Tetragonal HfMnRhCu from first principles

HfMnRhCu was built from HfMnRhCo (F-43m) by replacing Co by Fe, then rearranging the Mn and Hf atoms into a pattern of space group P-42m, then replacing Fe by Cu.

How was it computed?
Structure relaxed by PBEsol in the program VASP. Relaxed separately: the machine-learned potential PET-OMat-S.

Computing times, on virtual CPUs of a shared Intel Xeon server
Method | k-points | One run
PBEsol (VASP) | 5×5×5 | 2.6 min on 12 CPUs
PET-OMat-S | n/a | under 1 s on 1 CPU
One run is the wall time to compute the 16-atom cell from scratch, at fixed geometry with those k-points, plus any analysis of its bands, orbitals and charges, which differs between methods.

A machine-learned potential finds that this structure, once disturbed, distorts and gains at least 26 meV per atom. The formation energy's elemental references include antiferromagnetic fcc Mn. The density of states is a broadened average over interpolated bands, and can be 20% or more from the value at the Fermi level itself. Bulk HfMnRhCu was computed with parallel spins. At its relaxed geometry under PBEsol, one antiparallel start ends about 100 meV per magnetic atom higher, and no other order was tried.

Where are the atoms?
data_HfMnRhCu
_symmetry_space_group_name_H-M 'P-42m'
_symmetry_Int_Tables_number 111
_cell_length_a 6.499
_cell_length_b 6.499
_cell_length_c 5.585
_cell_angle_alpha 90
_cell_angle_beta 90
_cell_angle_gamma 90
loop_
_atom_site_label
_atom_site_fract_x
_atom_site_fract_y
_atom_site_fract_z
Mn1 0.5 0.5 0.5
Mn2 0 0.5 0
Hf1 0 0 0.5
Cu1 0.2447 0.2447 0.2322
Rh1 0.2426 0.2426 0.7507
Mn3 0 0 0
Hf2 0 0.5 0.5
Hf3 0.5 0.5 0

What is known of its stability?
At 0 K, PET-OMat-S finds it unstable, with imaginary vibration at the zone centre (down to 62i cm⁻¹).

What does the calculation predict?
Property | PBEsol | PET-OMat-S
Formation energy (eV/atom) | −0.232 | −0.278
Spin moment per atom (μB) | 0.88 | n/a
Volume per atom (Å³) | 14.75 | 15.51
Density of states within 0.4 eV of E_F (states/eV per atom) | 0.66 | n/a

It has no band gap in PBEsol.